Relaxed structures: GaN

In GaN, one N atom in 16 was replaced by C, O or Se. All runs used one cell of 32 atoms, in which the atoms and the lattice relaxed.

GaN (F-43m), relaxed in RPBE (GPAW):
{"group": "F-43m", "cell": {"a": 4.63}, "sites": [["Ga", "4a", 0, 0, 0], ["N", "4c", 0.25, 0.25, 0.25]]}

C substituting for N in GaN (F-43m), 1 in 16, relaxed in r2SCAN (our DFT code):
{"group": "I-43m", "cell": {"a": 9.017}, "sites": [["C", "2a", 0, 0, 0], ["Ga", "8c", 0.125, 0.125, 0.125], ["Ga", "24g", 0.1244, 0.1244, 0.6257], ["N", "6b", 0, 0, 0.5], ["N", "24g", 0.0002, 0.2514, 0.2514]]}

C substituting for N in GaN (F-43m), 1 in 16, relaxed in RPBE (GPAW):
{"group": "I-43m", "cell": {"a": 9.282}, "sites": [["C", "2a", 0, 0, 0], ["Ga", "8c", 0.125, 0.125, 0.125], ["Ga", "24g", 0.1244, 0.1244, 0.6256], ["N", "6b", 0, 0, 0.5], ["N", "24g", 0.0002, 0.2513, 0.2513]]}

O substituting for N in GaN (F-43m), 1 in 16, relaxed in r2SCAN (our DFT code):
{"group": "I-43m", "cell": {"a": 9.036}, "sites": [["Ga", "8c", 0.1295, 0.1295, 0.1295], ["Ga", "24g", 0.1245, 0.1245, 0.6246], ["N", "6b", 0, 0, 0.5], ["N", "24g", 0.0004, 0.2497, 0.7503], ["O", "2a", 0, 0, 0]]}

O substituting for N in GaN (F-43m), 1 in 16, relaxed in RPBE (GPAW):
{"group": "I-43m", "cell": {"a": 9.298}, "sites": [["Ga", "8c", 0.1295, 0.1295, 0.1295], ["Ga", "24g", 0.1246, 0.1246, 0.6246], ["N", "6b", 0, 0, 0.5], ["N", "24g", 0.0006, 0.2497, 0.7502], ["O", "2a", 0, 0, 0]]}

Se substituting for N in GaN (F-43m), 1 in 16, relaxed in r2SCAN (our DFT code):
{"group": "I-43m", "cell": {"a": 9.161}, "sites": [["Ga", "8c", 0.1492, 0.1492, 0.1492], ["Ga", "24g", 0.1223, 0.1223, 0.6255], ["N", "6b", 0, 0, 0.5], ["N", "24g", 0, 0.2549, 0.2549], ["Se", "2a", 0, 0, 0]]}

Se substituting for N in GaN (F-43m), 1 in 16, relaxed in RPBE (GPAW):
{"group": "I-43m", "cell": {"a": 9.425}, "sites": [["Ga", "8c", 0.1483, 0.1483, 0.1483], ["Ga", "24g", 0.1223, 0.1223, 0.6252], ["N", "6b", 0, 0, 0.5], ["N", "24g", 0.0002, 0.2548, 0.7452], ["Se", "2a", 0, 0, 0]]}
